Relaxed structures: NbWReS6

Sheets with different numbers of layers were taken from layered NbWReS6, stacked as in the bulk. Each sheet stands free in vacuum, and its atoms and in-plane lattice relaxed.

A sheet of NbWReS6 (Cm), 1 layer, relaxed in PBE+D3(BJ) (GPAW):
9
Lattice="3.1743 0 0 -1.5872 8.2419 0 0 0 16.2047" pbc="T T F"
S 0 1.803 6.55
S 1.587 4.632 6.494
S 0 7.352 6.533
Re 1.587 0.896 8.103
Nb 0 3.688 8.103
W 1.587 6.44 8.103
S 0 1.803 9.656
S 1.587 4.632 9.712
S 0 7.352 9.673

A sheet of NbWReS6 (Cm), 2 layers, relaxed in PBE+D3(BJ) (GPAW):
18
Lattice="3.1733 0 0 -1.5867 8.2398 0 0 0 22.2217" pbc="T T F"
S 0 1.803 6.53
S 1.587 4.637 6.474
S 0 7.352 6.52
Re 1.587 0.901 8.086
Nb 0 3.689 8.081
W 1.587 6.44 8.09
S 0 1.81 9.635
S 1.587 4.627 9.687
S 0 7.354 9.656
S 0 5.562 12.536
S 0 0.033 12.575
S 1.587 2.732 12.579
Re 0 1.825 14.134
Nb 1.587 4.615 14.136
W 0 7.366 14.144
S 0 0.042 15.71
S 1.587 2.731 15.686
S 0 5.556 15.749
